Cu3Co2Pt4 (C2/m)

Cu3Co2Pt4 was derived from Fe3Co2Pt4 (C2/m) by replacing Fe by Cu.

The geometry is from r2SCAN (VASP, 500 eV cutoff) under symmetry constraints. Single-point runs followed with GAM (VASP). Values from PBEsol (VASP) and the machine-learned potential MACE-MPA-0 follow a separate relaxation.

Computing times, on virtual CPUs of a shared Intel Xeon server
Method | k-points | One run
r2SCAN (VASP) | 9×9×4 | not given
r2SCAN (GPAW) | 9×9×4 | 35 min on 8 CPUs
PBEsol (VASP) | 9×9×4 | not given
GAM (VASP) | 9×9×4 | not given
MACE-MPA-0 | n/a | under 1 s on 1 CPU
PBEsol+DMFT (w2dynamics) | 10×10×4 | not given
One run is the wall time to compute the 9-atom cell from scratch, at fixed geometry with those k-points, plus any analysis of its bands, orbitals and charges, which differs between methods. DMFT's k-points and times are for primitive cells, which can have fewer atoms, and one run covers its bands and all the iterations of its loop.

r2SCAN tends to overstate a metal's moments. GAM is a nonseparable gradient functional of the Minnesota family, made for molecules, including those with transition metals. The density of states is a broadened average over interpolated bands, and can be 20% or more from the value at the Fermi level itself. The spins were started parallel, and another order may lie lower.

Property | Method and value
Formation energy (eV/atom) | r2SCAN gives −0.128, PBEsol gives −0.052, MACE-MPA-0 gives −0.073
Spin moment per atom (μB) | r2SCAN gives 0.57, PBEsol gives 0.53, GAM gives 0.59
Volume per atom (Å³) | r2SCAN gives 13.38, PBEsol gives 12.95, MACE-MPA-0 gives 13.54
Bulk modulus (GPa) | MACE-MPA-0 gives 194
Density of states within 0.4 eV of E_F (states/eV per atom) | r2SCAN gives 0.58, PBEsol gives 1.00, GAM gives 0.98

It has no band gap in r2SCAN, and the states at the Fermi level are mainly Co d and Pt d. Dynamical mean-field theory (PBEsol+DMFT in w2dynamics; U = 7.3 eV and J = 0.88 eV on Co d) describes the paramagnet at 600 K. Such results depend on U and J. The paramagnet is a bad metal, in which d electrons of Co scatter too strongly to form quasiparticles, so it has no mass enhancement. It has unscreened d moments of up to 1.8 μB.

At 0 K, MACE-MPA-0 finds no imaginary vibration in a supercell of 72 atoms.

data_Cu3Co2Pt4
_symmetry_space_group_name_H-M 'C2/m'
_symmetry_Int_Tables_number 12
_cell_length_a 8.333
_cell_length_b 3.758
_cell_length_c 8.021
_cell_angle_alpha 90
_cell_angle_beta 106.5
_cell_angle_gamma 90
loop_
_atom_site_label
_atom_site_fract_x
_atom_site_fract_y
_atom_site_fract_z
Cu1 0 0 0
Cu2 0.3348 0 0.4463
Co1 0.6709 0 0.2233
Pt1 0.011 0 0.3361
Pt2 0.3351 0 0.1125